Computed properties of Ba4Y2ScInSe10 (Cm)

This crystal was modelled from Ba2YInSe5 (Cmc21) by replacing 50% of the In by Sc in an ordered pattern.

VASP relaxed the cell in r2SCAN, with PBE PAW potentials (Sc_sv, Se, Y_sv, In_d, Ba_sv_GW), a 520 eV cutoff, Gaussian smearing of 0.02 eV. That geometry also served for the hybrid HSE06 (VASP).

Computing times, on virtual CPUs of a shared Intel Xeon server
Method | k-points | One run
r2SCAN (VASP) | 5×5×2 | not given
r2SCAN (GPAW) | 5×5×2 | 57 min on 8 CPUs
HSE06 (VASP) | 3×3×1 | not given
One run is the wall time to compute the 18-atom cell from scratch, at fixed geometry with those k-points, plus any analysis of its bands, orbitals and charges, which differs between methods.

Monoclinic, Cm (No. 8), with a = 18.219 Å, b = 4.326 Å, c = 13.650 Å, β = 91.2°
Se 2a (0.3619, 0, 0.4999), 2a (0.6297, 0, 0.9952), 2a (0.2850, 0, 0.1541), 2a (0.7116, 0, 0.6526), 2a (0.3222, 0, 0.8794), 2a (0.6840, 0, 0.3725), 2a (0.5072, 0, 0.7682), 2a (0.4896, 0, 0.2680), 2a (0.0496, 0, 0.5490), 2a (0.9489, 0, 0.0465)
Y 2a (0.2115, 0, 0.5152), 2a (0.7890, 0, 0.0168)
Sc 2a (0.4692, 0, 0.9455)
In 2a (0.5430, 0, 0.4404)
Ba 2a (0.1392, 0, 0.8047), 2a (0.8611, 0, 0.3135), 2a (0.1100, 0, 0.1816), 2a (0.8872, 0, 0.6829)

Method | Band gap (eV) | Formation energy (eV/atom) | Volume per atom (Å³) | Harmonic-mean electron mass (m_e)
r2SCAN | 1.89 | −2.078 | 29.88 | 0.536
HSE06 | 2.38 | n/a | n/a | n/a

In r2SCAN the gap is direct; the valence edge is mainly Se p; the conduction edge is mainly In s and Se p.

At 0 K, the machine-learned potential PET-MAD-S 1.6 finds no imaginary vibration in a supercell of 72 atoms. Its r2SCAN energy of mixing from Ba2YInSe5 and Ba2YScSe5 in the Cmc21 structure is +5 meV/atom.